La4CSe3 (P2/c)

The starting structure is a calculated one from the Alexandria database (agm006082567).

We optimised the atoms and lattice with plane-wave r2SCAN in our DFT code, keeping the symmetry. We then ran the hybrid HSE06 (our DFT code) on the result. For comparison we relaxed it with PBEsol (our DFT code).

Computing times, on virtual CPUs of a shared AMD EPYC server
Method | k-points | One run
r2SCAN (our DFT code) | 5×4×5 | 1.8 min on 2 CPUs
r2SCAN (VASP) | 5×4×5 | not given
PBEsol (our DFT code) | 5×4×5 | 2.1 min on 2 CPUs
MS-PBEl (VASP) | 5×4×5 | not given
r2SCAN+D3(BJ) (our DFT code) | 5×4×5 | 65 s on 2 CPUs
HSE06 (our DFT code) | 5×4×5 | 1.9 min on 12 CPUs
One run is the wall time to compute the 16-atom cell from scratch, at fixed geometry with those k-points, plus any analysis of its bands, orbitals and charges, which differs between methods.

The formation energy's elemental references include diamond-cubic C. HSE06 tends to make a metal's bands too wide and its moments too large, so a GGA is often nearer to measurement. The density of states is a broadened average over interpolated bands, and can be 20% or more from the value at the Fermi level itself.

The crystal is monoclinic (P2/c). Its primitive cell in fractional coordinates:
a, b, c = 7.421, 8.504, 7.223 Å; α, β, γ = 90°, 109.38°, 90°
C 0 0.1326 0.25
C 0 0.8674 0.75
Se 0 0.623 0.25
Se 0 0.377 0.75
Se 0.5 0.3763 0.25
Se 0.5 0.6237 0.75
Se 0.5 0.8759 0.25
Se 0.5 0.1241 0.75
La 0.2149 0.1077 0.0026
La 0.7851 0.8923 0.9974
La 0.7851 0.1077 0.4974
La 0.2149 0.8923 0.5026
La 0.2291 0.3471 0.4743
La 0.7709 0.6529 0.5257
La 0.7709 0.3471 0.0257
La 0.2291 0.6529 0.9743

At 0 K, PBEsol finds no imaginary vibration at the zone centre.

Property | Method and value
Formation energy (eV/atom) | r2SCAN gives −1.787, PBEsol gives −1.533
Volume per atom (Å³) | r2SCAN gives 26.87, PBEsol gives 25.74
Bulk modulus (GPa) | PBEsol gives 79
Density of states within 0.4 eV of E_F (states/eV per atom) | r2SCAN gives 0.38, HSE06 gives 0.31, PBEsol gives 0.39
Shear modulus (GPa) | PBEsol gives 41
Debye temperature from elasticity (K) | PBEsol gives 284

It has no band gap in r2SCAN, and the states at the Fermi level are mainly La d. It has none in HSE06 either.